Relaxed structures: NaLaTi2O6

Hydrostatic pressure was applied to NaLaTi2O6. The atoms and the lattice relaxed at each pressure.

NaLaTi2O6 (Pmm2), at 2.5 GPa, relaxed in LDA (VASP):
{"group": "Pmm2", "cell": {"a": 3.802, "b": 7.709, "c": 3.802}, "sites": [["La", "1c", 0.5, 0, 0.4281], ["Na", "1d", 0.5, 0.5, 0.4272], ["O", "1a", 0, 0, 0.928], ["O", "1b", 0, 0.5, 0.9283], ["O", "2g", 0, 0.2323, 0.428], ["O", "2h", 0.5, 0.2323, 0.9282], ["Ti", "2g", 0, 0.2593, 0.928]]}

NaLaTi2O6 (Pmm2), at 5 GPa, relaxed in LDA (VASP):
{"group": "Pmm2", "cell": {"a": 3.788, "b": 7.682, "c": 3.788}, "sites": [["La", "1c", 0.5, 0, 0.428], ["Na", "1d", 0.5, 0.5, 0.4278], ["O", "1a", 0, 0, 0.928], ["O", "1b", 0, 0.5, 0.9281], ["O", "2g", 0, 0.2326, 0.428], ["O", "2h", 0.5, 0.2326, 0.928], ["Ti", "2g", 0, 0.2594, 0.928]]}

NaLaTi2O6 (Pmm2), at 7.5 GPa, relaxed in LDA (VASP):
{"group": "Pmm2", "cell": {"a": 3.774, "b": 7.657, "c": 3.774}, "sites": [["La", "1c", 0.5, 0, 0.428], ["Na", "1d", 0.5, 0.5, 0.4279], ["O", "1a", 0, 0, 0.928], ["O", "1b", 0, 0.5, 0.928], ["O", "2g", 0, 0.2328, 0.428], ["O", "2h", 0.5, 0.2328, 0.928], ["Ti", "2g", 0, 0.2596, 0.928]]}

NaLaTi2O6 (started in Pmm2), at 10 GPa, relaxed in LDA (VASP):
{"group": "P4/mmm", "cell": {"a": 3.761, "c": 7.633}, "sites": [["La", "1a", 0, 0, 0], ["Na", "1b", 0, 0, 0.5], ["O", "1c", 0.5, 0.5, 0], ["O", "1d", 0.5, 0.5, 0.5], ["O", "4i", 0, 0.5, 0.2331], ["Ti", "2h", 0.5, 0.5, 0.2598]]}
